Relaxed structures: NbTe2

One point defect at a time was put into NbTe2: Nb vacancy (site 1 of 2); Te vacancy (site 2 of 3); Te vacancy (site 3 of 3). The perfect cell has 27 atoms. Its lattice was held, and the atoms relaxed.

A neutral Nb vacancy (site 1 of 2) in NbTe2 (C2/m), 27-atom cell, relaxed in PBEsol:
{"group": "C2/m", "cell": {"a": 14.527, "b": 10.806, "c": 9.287, "beta": 110.12}, "sites": [["Nb", "4g", 0, 0.3389, 0], ["Nb", "4i", 0.1375, 0.5, 0.288], ["Nb", "8j", 0.1374, 0.1704, 0.2868], ["Te", "4i", 0.002, 0, 0.3132], ["Te", "4i", 0.1531, 0.5, 0.0092], ["Te", "4i", 0.2049, 0.5, 0.62], ["Te", "8j", 0.0004, 0.335, 0.6929], ["Te", "8j", 0.1484, 0.1669, 0.0087], ["Te", "8j", 0.2034, 0.167, 0.6176]]}

A neutral Te vacancy (site 2 of 3) in NbTe2 (C2/m), 27-atom cell, relaxed in PBEsol:
26
Lattice="-7.2629 -5.403 -0.0815 7.2629 -5.403 0.0815 -3.2924 0 8.6839" pbc="T T T"
Nb 0.023 -3.534 0.007
Nb 0.023 -0.068 0.007
Nb 0.02 -7.204 0.056
Te 2.218 -1.801 0.089
Te 2.143 -9.029 0.157
Te 2.143 -5.379 0.157
Nb 0.95 -9.197 2.53
Nb 0.95 -5.211 2.53
Nb 1.089 -1.801 2.513
Te -1.074 -3.515 2.649
Te -1.074 -0.088 2.649
Te -0.917 -7.204 2.728
Te -4.178 -5.375 3.241
Te 3.085 -3.631 3.322
Te -6.317 -7.204 5.333
Te 0.943 -5.41 5.346
Te -6.32 -3.595 5.265
Te -2.27 -7.204 6.035
Te -2.312 -3.564 5.995
Te -2.312 -0.038 5.995
Nb -4.314 -9.003 6.165
Nb -4.314 -5.405 6.165
Nb -4.416 -1.801 6.186
Te -5.422 -9.01 8.575
Te -5.422 -5.398 8.575
Te -5.486 -1.801 8.575

A neutral Te vacancy (site 3 of 3) in NbTe2 (C2/m), 27-atom cell, relaxed in PBEsol:
26
Lattice="-7.2629 -5.403 -0.0815 7.2629 -5.403 0.0815 -3.2924 0 8.6839" pbc="T T T"
Te 2.105 -5.403 0.069
Nb 7.11 -5.403 0.098
Nb 1.109 -9.002 2.517
Nb 1.041 -5.403 2.497
Nb 1.109 -1.804 2.517
Te -0.971 -7.225 2.685
Te -8.222 -5.403 2.654
Te -0.971 -3.581 2.685
Te -4.131 -5.403 3.245
Te 3.082 -7.174 3.39
Te 3.082 -3.632 3.39
Te -6.286 -7.209 5.364
Te 0.962 -5.403 5.394
Te -6.286 -3.597 5.364
Te -2.287 -7.295 5.975
Te -2.287 -3.511 5.975
Nb -4.339 -9.049 6.231
Nb -4.27 -5.403 6.157
Nb -4.339 -1.757 6.231
Te -5.557 -8.976 8.61
Te -5.428 -5.403 8.555
Te -5.557 -1.83 8.61
Te -1.209 -9.101 8.692
Nb -3.322 -7.273 8.669
Nb -3.322 -3.533 8.669
Te -1.209 -1.705 8.692
